Relaxed structures: Si

In pure Si, one Si atom in 36 (site 3 of 3) was replaced by Be or Mo. All runs used one cell of 36 atoms, in which the atoms and the lattice relaxed.

Si (Cmcm), relaxed in vdW-DF3-opt2 (Quantum ESPRESSO):
{"group": "Cmcm", "cell": {"a": 3.839, "b": 10.772, "c": 12.711}, "sites": [["Si", "8f", 0, 0.0289, 0.0909], ["Si", "8f", 0, 0.2428, 0.0553], ["Si", "8f", 0, 0.4286, 0.1573]]}

Si (Cmcm), relaxed in HISS (our DFT code):
{"group": "Cmcm", "cell": {"a": 3.814, "b": 10.653, "c": 12.647}, "sites": [["Si", "8f", 0, 0.0284, 0.0905], ["Si", "8f", 0, 0.2426, 0.0548], ["Si", "8f", 0, 0.4285, 0.1573]]}

Be substituting for Si (site 3 of 3) in Si (Cmcm), 1 in 36, relaxed in r2SCAN (our DFT code):
36
Lattice="5.6067 -5.3628 0.0034 -5.6067 -5.3628 0.0034 0 0.0082 -12.8043" pbc="T T T"
Si -0.017 -8.142 -12.068
Si -1.852 -2.779 -12.072
Si 1.869 -2.705 -11.945
Si 1.869 -5.029 -11.682
Si 0.148 -10.429 -11.633
Si -2.017 -5.067 -11.636
Si -0.047 -6.143 -10.796
Si 3.785 -6.143 -10.796
Be -3.738 -6.245 -10.706
Si -3.738 -6.177 -8.536
Si -0.01 -6.143 -8.442
Si 3.748 -6.143 -8.442
Si 1.869 -5.032 -7.561
Si 0.038 -10.434 -7.546
Si -1.906 -5.071 -7.55
Si -0.004 -8.132 -7.139
Si -1.865 -2.769 -7.142
Si 1.869 -2.727 -7.138
Si -1.87 -7.951 -5.673
Si 1.869 -7.945 -5.685
Si 0.001 -2.588 -5.676
Si -1.864 -5.657 -5.252
Si 1.869 -5.653 -5.266
Si -0.005 -0.294 -5.256
Si -3.738 -4.557 -4.376
Si 0.002 -4.56 -4.365
Si 3.736 -4.56 -4.365
Si -3.738 -4.56 -2.034
Si -0.005 -4.562 -2.023
Si 3.743 -4.562 -2.023
Si 1.869 -5.674 -1.155
Si -1.877 -5.666 -1.125
Si 0.008 -0.303 -1.128
Si -1.92 -7.962 -0.699
Si 1.869 -7.95 -0.724
Si 0.051 -2.599 -0.702

Be substituting for Si (site 3 of 3) in Si (Cmcm), 1 in 36, relaxed in PBEsol (our DFT code):
36
Lattice="5.5799 -5.3502 0.0016 -5.5799 -5.3502 0.0016 0 0.004 -12.7852" pbc="T T T"
Si -0.021 -8.134 -12.047
Si -1.839 -2.783 -12.048
Si 1.86 -2.692 -11.916
Si 1.86 -5.016 -11.666
Si 0.165 -10.42 -11.61
Si -2.025 -5.07 -11.612
Si -0.049 -6.132 -10.788
Si 3.769 -6.132 -10.788
Be -3.72 -6.228 -10.696
Si -3.72 -6.163 -8.541
Si -0.01 -6.129 -8.438
Si 3.73 -6.129 -8.438
Si 1.86 -5.016 -7.554
Si 0.041 -10.411 -7.538
Si -1.901 -5.06 -7.54
Si -0.004 -8.111 -7.136
Si -1.856 -2.76 -7.137
Si 1.86 -2.713 -7.134
Si -1.86 -7.936 -5.668
Si 1.86 -7.931 -5.681
Si 0 -2.586 -5.67
Si 1.86 -5.641 -5.265
Si -1.855 -5.646 -5.248
Si -0.005 -0.296 -5.25
Si -3.72 -4.545 -4.369
Si 0.003 -4.548 -4.359
Si 3.717 -4.548 -4.359
Si -3.72 -4.55 -2.031
Si -0.005 -4.55 -2.021
Si 3.725 -4.55 -2.021
Si 1.86 -5.664 -1.152
Si -1.866 -5.655 -1.118
Si 0.006 -0.305 -1.119
Si -1.916 -7.949 -0.698
Si 1.86 -7.938 -0.72
Si 0.056 -2.598 -0.7

Be substituting for Si (site 3 of 3) in Si (Cmcm), 1 in 36, relaxed in vdW-DF3-opt2 (Quantum ESPRESSO):
36
Lattice="5.6152 -5.3876 0.0021 -5.6152 -5.3876 0.0021 0 0.0051 -12.8264" pbc="T T T"
Si -0.02 -8.189 -12.08
Si -1.852 -2.802 -12.083
Si 1.872 -2.714 -11.949
Si 1.872 -5.05 -11.7
Si 0.161 -10.489 -11.64
Si -2.033 -5.101 -11.642
Si -0.046 -6.175 -10.819
Si 3.79 -6.175 -10.819
Be -3.743 -6.27 -10.735
Si -3.743 -6.206 -8.573
Si -0.009 -6.171 -8.463
Si 3.753 -6.171 -8.463
Si 0.042 -10.481 -7.568
Si -1.913 -5.094 -7.57
Si 1.872 -5.049 -7.58
Si -0.003 -8.169 -7.162
Si -1.868 -2.781 -7.164
Si 1.872 -2.734 -7.16
Si -1.872 -7.989 -5.681
Si 1.872 -7.984 -5.693
Si 0 -2.601 -5.684
Si -1.868 -5.686 -5.261
Si 1.872 -5.681 -5.275
Si -0.004 -0.298 -5.263
Si -3.743 -4.577 -4.382
Si 0.002 -4.58 -4.373
Si 3.742 -4.58 -4.373
Si -3.743 -4.583 -2.037
Si -0.006 -4.583 -2.027
Si 3.749 -4.583 -2.027
Si 1.872 -5.704 -1.162
Si -1.879 -5.695 -1.125
Si 0.007 -0.308 -1.128
Si -1.927 -8.002 -0.705
Si 1.872 -7.991 -0.727
Si 0.055 -2.615 -0.707

Be substituting for Si (site 3 of 3) in Si (Cmcm), 1 in 36, relaxed in r2SCAN+rVV10 (our DFT code):
36
Lattice="5.5919 -5.3587 0.0031 -5.5919 -5.3587 0.0031 0 0.0075 -12.7739" pbc="T T T"
Si -0.018 -8.138 -12.036
Si -1.846 -2.779 -12.039
Si 1.864 -2.705 -11.912
Si 1.864 -5.026 -11.652
Si 0.152 -10.423 -11.602
Si -2.016 -5.064 -11.605
Si -0.048 -6.139 -10.771
Si 3.776 -6.139 -10.771
Be -3.728 -6.242 -10.682
Si -3.728 -6.173 -8.52
Si -0.01 -6.138 -8.424
Si 3.738 -6.138 -8.424
Si 0.038 -10.424 -7.531
Si -1.902 -5.066 -7.534
Si 1.864 -5.026 -7.546
Si -0.004 -8.125 -7.126
Si -1.86 -2.767 -7.129
Si 1.864 -2.724 -7.124
Si -1.864 -7.945 -5.657
Si 1.864 -7.939 -5.67
Si 0 -2.586 -5.66
Si 1.864 -5.65 -5.252
Si -1.859 -5.654 -5.239
Si -0.005 -0.295 -5.242
Si -3.728 -4.552 -4.365
Si 0.002 -4.555 -4.354
Si 3.726 -4.555 -4.354
Si -3.728 -4.556 -2.03
Si -0.006 -4.558 -2.018
Si 3.733 -4.558 -2.018
Si 1.864 -5.671 -1.155
Si -1.873 -5.664 -1.123
Si 0.009 -0.305 -1.127
Si -1.916 -7.957 -0.7
Si 1.864 -7.944 -0.724
Si 0.052 -2.598 -0.703

Be substituting for Si (site 3 of 3) in Si (Cmcm), 1 in 36, relaxed in HSE06 (VASP):
36
Lattice="5.595 -5.3466 0.006 -5.595 -5.3466 0.006 0 0.0144 -12.7845" pbc="T T T"
Si -0.016 -8.1 -12.057
Si -1.849 -2.753 -12.063
Si 1.865 -2.691 -11.931
Si 1.865 -5.007 -11.666
Si 0.161 -10.382 -11.623
Si -2.026 -5.035 -11.629
Si -0.056 -6.123 -10.769
Si 3.786 -6.123 -10.769
Be -3.73 -6.246 -10.671
Si -3.73 -6.16 -8.51
Si -0.011 -6.124 -8.42
Si 3.741 -6.124 -8.42
Si 0.037 -10.402 -7.526
Si -1.902 -5.055 -7.532
Si 1.865 -5.017 -7.544
Si -0.004 -8.106 -7.117
Si -1.861 -2.759 -7.123
Si 1.865 -2.719 -7.116
Si -1.865 -7.928 -5.662
Si 1.865 -7.921 -5.677
Si 0 -2.581 -5.668
Si 1.865 -5.635 -5.255
Si -1.86 -5.639 -5.242
Si -0.005 -0.293 -5.248
Si -3.73 -4.541 -4.372
Si 0.001 -4.545 -4.357
Si 3.729 -4.545 -4.357
Si -3.73 -4.541 -2.034
Si -0.005 -4.543 -2.016
Si 3.735 -4.543 -2.016
Si 1.865 -5.65 -1.153
Si -1.876 -5.644 -1.126
Si 0.011 -0.297 -1.132
Si -1.917 -7.935 -0.691
Si 1.865 -7.922 -0.719
Si 0.052 -2.588 -0.697

Mo substituting for Si (site 3 of 3) in Si (Cmcm), 1 in 36, spin-polarized, relaxed in r2SCAN (our DFT code):
36
Lattice="5.7548 -5.3818 0.0009 -5.7548 -5.3818 0.0009 0 0.002 -12.7579" pbc="T T T"
Si -0.021 -8.113 -12.096
Si 1.918 -2.844 -12.061
Si -1.898 -2.731 -12.097
Si -0.059 -10.395 -11.618
Si 1.918 -5.133 -11.644
Si -1.86 -5.013 -11.619
Si 0.001 -6.16 -10.75
Si 3.836 -6.16 -10.75
Mo -3.837 -6.147 -10.74
Si 0 -6.151 -8.383
Si 3.836 -6.151 -8.383
Si -3.837 -6.165 -8.288
Si -0.014 -10.452 -7.509
Si -1.904 -5.07 -7.51
Si 1.918 -5.079 -7.527
Si -0.002 -8.15 -7.069
Si -1.917 -2.768 -7.07
Si 1.918 -2.787 -7.022
Si -1.907 -7.993 -5.655
Si 1.918 -7.996 -5.676
Si -0.012 -2.611 -5.656
Si -1.911 -5.691 -5.209
Si 1.918 -5.695 -5.227
Si -0.007 -0.31 -5.21
Si -3.837 -4.614 -4.372
Si 0.004 -4.618 -4.371
Si 3.832 -4.618 -4.371
Si -3.837 -4.604 -2.012
Si -0.005 -4.613 -2.021
Si 3.842 -4.613 -2.021
Si -1.925 -5.678 -1.158
Si 1.918 -5.703 -1.193
Si 0.007 -0.297 -1.159
Si -1.942 -7.987 -0.725
Si 1.918 -7.99 -0.714
Si 0.024 -2.605 -0.726

Mo substituting for Si (site 3 of 3) in Si (Cmcm), 1 in 36, spin-polarized, relaxed in PBEsol (our DFT code):
36
Lattice="5.736 -5.3698 0.0011 -5.736 -5.3698 0.0011 0 0.0026 -12.7164" pbc="T T T"
Si -0.02 -8.088 -12.055
Si -1.892 -2.718 -12.056
Si 1.912 -2.831 -12
Si -0.042 -10.37 -11.568
Si 1.912 -5.125 -11.606
Si -1.87 -5 -11.569
Mo -3.824 -6.135 -10.712
Si -0.005 -6.146 -10.712
Si 3.829 -6.146 -10.712
Si 0 -6.139 -8.355
Si 3.824 -6.139 -8.355
Si -3.824 -6.156 -8.284
Si -0.012 -10.427 -7.491
Si -1.9 -5.058 -7.492
Si 1.912 -5.068 -7.504
Si -1.912 -2.76 -7.05
Si 0 -8.13 -7.049
Si 1.912 -2.78 -7.005
Si 1.912 -7.981 -5.657
Si -1.899 -7.978 -5.64
Si -0.013 -2.608 -5.641
Si -1.906 -5.68 -5.195
Si 1.912 -5.684 -5.209
Si -0.006 -0.31 -5.196
Si -3.824 -4.604 -4.359
Si 0.004 -4.607 -4.359
Si 3.82 -4.607 -4.359
Si -3.824 -4.592 -2.005
Si -0.009 -4.6 -2.012
Si 3.833 -4.6 -2.012
Si 1.912 -5.689 -1.194
Si -1.922 -5.666 -1.148
Si 0.01 -0.296 -1.149
Si -1.941 -7.972 -0.716
Si 1.912 -7.973 -0.711
Si 0.029 -2.603 -0.718

Mo substituting for Si (site 3 of 3) in Si (Cmcm), 1 in 36, spin-polarized, relaxed in r2SCAN+rVV10 (our DFT code):
36
Lattice="5.7412 -5.3778 0.0007 -5.7412 -5.3778 0.0007 0 0.0017 -12.7237" pbc="T T T"
Si -0.021 -8.106 -12.062
Si -1.893 -2.728 -12.063
Si 1.914 -2.844 -12.023
Si -0.058 -10.384 -11.583
Si 1.914 -5.13 -11.612
Si -1.856 -5.006 -11.584
Si 0 -6.157 -10.72
Si 3.827 -6.157 -10.72
Mo -3.827 -6.143 -10.711
Si 0 -6.148 -8.362
Si 3.827 -6.148 -8.362
Si -3.827 -6.162 -8.267
Si -0.014 -10.443 -7.492
Si -1.899 -5.065 -7.493
Si 1.914 -5.075 -7.509
Si -0.002 -8.144 -7.054
Si -1.912 -2.767 -7.055
Si 1.914 -2.786 -7.006
Si 1.914 -7.991 -5.658
Si -1.902 -7.988 -5.637
Si -0.012 -2.61 -5.638
Si -1.907 -5.689 -5.194
Si 1.914 -5.693 -5.211
Si -0.007 -0.311 -5.194
Si -3.827 -4.611 -4.36
Si 0.004 -4.615 -4.359
Si 3.823 -4.615 -4.359
Si -3.827 -4.6 -2.008
Si -0.006 -4.608 -2.016
Si 3.833 -4.608 -2.016
Si -1.921 -5.675 -1.156
Si 1.914 -5.7 -1.194
Si 0.008 -0.297 -1.157
Si -1.939 -7.981 -0.725
Si 1.914 -7.984 -0.715
Si 0.025 -2.603 -0.726

Mo substituting for Si (site 3 of 3) in Si (Cmcm), 1 in 36, spin-polarized, relaxed in HISS (our DFT code):
36
Lattice="5.7328 -5.35 0.0004 -5.7328 -5.35 0.0004 0 0.0011 -12.7307" pbc="T T T"
Si -0.022 -8.068 -12.075
Si 1.911 -2.833 -12.056
Si -1.889 -2.718 -12.076
Si -0.067 -10.338 -11.61
Si 1.911 -5.106 -11.62
Si -1.844 -4.988 -11.611
Mo -3.822 -6.114 -10.706
Si 0.003 -6.127 -10.729
Si 3.819 -6.127 -10.729
Si -0.001 -6.117 -8.367
Si 3.823 -6.117 -8.367
Si -3.822 -6.127 -8.246
Si -0.018 -10.39 -7.484
Si 1.911 -5.052 -7.51
Si -1.893 -5.04 -7.485
Si -0.004 -8.1 -7.05
Si -1.907 -2.75 -7.05
Si 1.911 -2.773 -6.997
Si 1.911 -7.946 -5.668
Si -1.899 -7.945 -5.641
Si -0.011 -2.595 -5.641
Si -1.903 -5.654 -5.196
Si 1.911 -5.658 -5.218
Si -0.008 -0.304 -5.197
Si -3.822 -4.583 -4.364
Si 0.005 -4.589 -4.359
Si 3.817 -4.589 -4.359
Si -3.822 -4.575 -2.011
Si -0.003 -4.587 -2.018
Si 3.825 -4.587 -2.018
Si 1.911 -5.67 -1.186
Si -1.917 -5.646 -1.164
Si 0.006 -0.296 -1.164
Si -1.93 -7.941 -0.728
Si 1.911 -7.944 -0.709
Si 0.019 -2.591 -0.728

Mo substituting for Si (site 3 of 3) in Si (Cmcm), 1 in 36, spin-polarized, relaxed in HSE06 (VASP):
36
Lattice="5.7443 -5.3619 0.0003 -5.7443 -5.3619 0.0003 0 0.0008 -12.7476" pbc="T T T"
Si -0.021 -8.085 -12.09
Si 1.915 -2.834 -12.062
Si -1.894 -2.724 -12.09
Si -0.06 -10.362 -11.619
Si 1.915 -5.117 -11.636
Si -1.855 -5.001 -11.619
Mo -3.83 -6.127 -10.725
Si 0.002 -6.14 -10.742
Si 3.828 -6.14 -10.742
Si 0 -6.129 -8.378
Si 3.83 -6.129 -8.378
Si -3.83 -6.14 -8.269
Si -0.017 -10.412 -7.499
Si -1.898 -5.05 -7.499
Si 1.915 -5.062 -7.52
Si -0.003 -8.117 -7.06
Si -1.912 -2.755 -7.061
Si 1.915 -2.778 -7.01
Si -1.903 -7.964 -5.651
Si 1.915 -7.965 -5.675
Si -0.011 -2.602 -5.651
Si -1.907 -5.668 -5.205
Si 1.915 -5.671 -5.225
Si -0.008 -0.306 -5.206
Si -3.83 -4.594 -4.37
Si 0.004 -4.599 -4.366
Si 3.825 -4.599 -4.366
Si -3.83 -4.586 -2.013
Si -0.004 -4.597 -2.02
Si 3.834 -4.597 -2.02
Si -1.922 -5.659 -1.162
Si 1.915 -5.682 -1.189
Si 0.007 -0.297 -1.163
Si -1.936 -7.96 -0.725
Si 1.915 -7.963 -0.71
Si 0.021 -2.598 -0.725

Mo substituting for Si (site 3 of 3) in Si (Cmcm), 1 in 36, spin-polarized, relaxed in LDA (CP2K):
36
Lattice="5.6843 -5.3343 0.0005 -5.6843 -5.3343 0.0005 0 0.0011 -12.6085" pbc="T T T"
Si -0.02 -8.04 -11.95
Si -1.874 -2.705 -11.95
Si 1.895 -2.815 -11.894
Si -0.037 -10.303 -11.469
Si 1.895 -5.089 -11.509
Si -1.858 -4.969 -11.47
Mo -3.79 -6.101 -10.617
Si -0.005 -6.107 -10.624
Si 3.795 -6.107 -10.624
Si 0 -6.097 -8.287
Si 3.79 -6.097 -8.287
Si -3.79 -6.114 -8.211
Si -0.012 -10.355 -7.429
Si -1.882 -5.021 -7.43
Si 1.895 -5.031 -7.443
Si 0 -8.076 -6.994
Si -1.895 -2.742 -6.995
Si 1.895 -2.761 -6.948
Si -1.882 -7.923 -5.589
Si 1.895 -7.927 -5.607
Si -0.013 -2.589 -5.589
Si 1.895 -5.648 -5.165
Si -0.006 -0.31 -5.15
Si -1.889 -5.644 -5.15
Si -3.79 -4.573 -4.323
Si 0.004 -4.576 -4.322
Si 3.785 -4.576 -4.322
Si -3.79 -4.563 -1.989
Si -0.009 -4.571 -1.996
Si 3.798 -4.571 -1.996
Si 1.895 -5.656 -1.186
Si -1.905 -5.632 -1.141
Si 0.01 -0.298 -1.141
Si -1.923 -7.92 -0.714
Si 1.895 -7.921 -0.709
Si 0.029 -2.586 -0.715
